Relaxed structures: TiSi2

Films of TiSi2 with (010) faces were cut to different thicknesses. Each has the bulk's composition, and bare surfaces. The in-plane lattice was held at the bulk's, and all atoms relaxed.

The (010) surface of TiSi2 (Fddd), 4.1 Å film, relaxed in PBE (Quantum ESPRESSO):
6
Lattice="4.911 -0.0005 0 -2.3485 4.1899 0 0 0 16.5054" pbc="T T F"
Si 1.281 2.095 6.712
Ti 0 0 7.162
Si 2.455 0 8.218
Si -1.174 2.095 8.287
Ti 1.281 2.095 9.344
Si 0 0 9.793

The (010) surface of TiSi2 (Fddd), 6.2 Å film, relaxed in PBE (Quantum ESPRESSO):
9
Lattice="4.911 -0.0005 0 -2.3485 4.1899 0 0 0 18.5708" pbc="T T F"
Si 1.281 2.095 6.684
Ti 0 0 7.382
Si 2.455 0 7.942
Si -1.174 2.095 8.357
Ti 1.281 2.095 9.285
Si 0 0 10.214
Si 2.455 0 10.629
Ti -1.174 2.095 11.189
Si 1.281 2.095 11.887

The (010) surface of TiSi2 (Fddd), 8.3 Å film, relaxed in PBE (Quantum ESPRESSO):
12
Lattice="4.911 -0.0005 0 -2.3485 4.1899 0 0 0 20.6361" pbc="T T F"
Si 1.281 2.095 6.735
Ti 0 0 7.283
Si 2.455 0 7.899
Si -1.174 2.095 8.379
Ti 1.281 2.095 9.419
Si 0 0 10.021
Si 2.455 0 10.615
Ti -1.174 2.095 11.217
Si 1.281 2.095 12.258
Si 0 0 12.737
Ti 2.455 0 13.353
Si -1.174 2.095 13.901

The (010) surface of TiSi2 (Fddd), 10.3 Å film, relaxed in PBE (Quantum ESPRESSO):
15
Lattice="4.911 -0.0005 0 -2.3485 4.1899 0 0 0 22.7015" pbc="T T F"
Si 1.281 2.095 6.675
Ti 0 0 7.26
Si 2.455 0 7.909
Si -1.174 2.095 8.363
Ti 1.281 2.095 9.34
Si 0 0 9.998
Si 2.455 0 10.596
Ti -1.174 2.095 11.351
Si 1.281 2.095 12.105
Si 0 0 12.703
Ti 2.455 0 13.361
Si -1.174 2.095 14.339
Si 1.281 2.095 14.792
Ti 0 0 15.441
Si 2.455 0 16.027
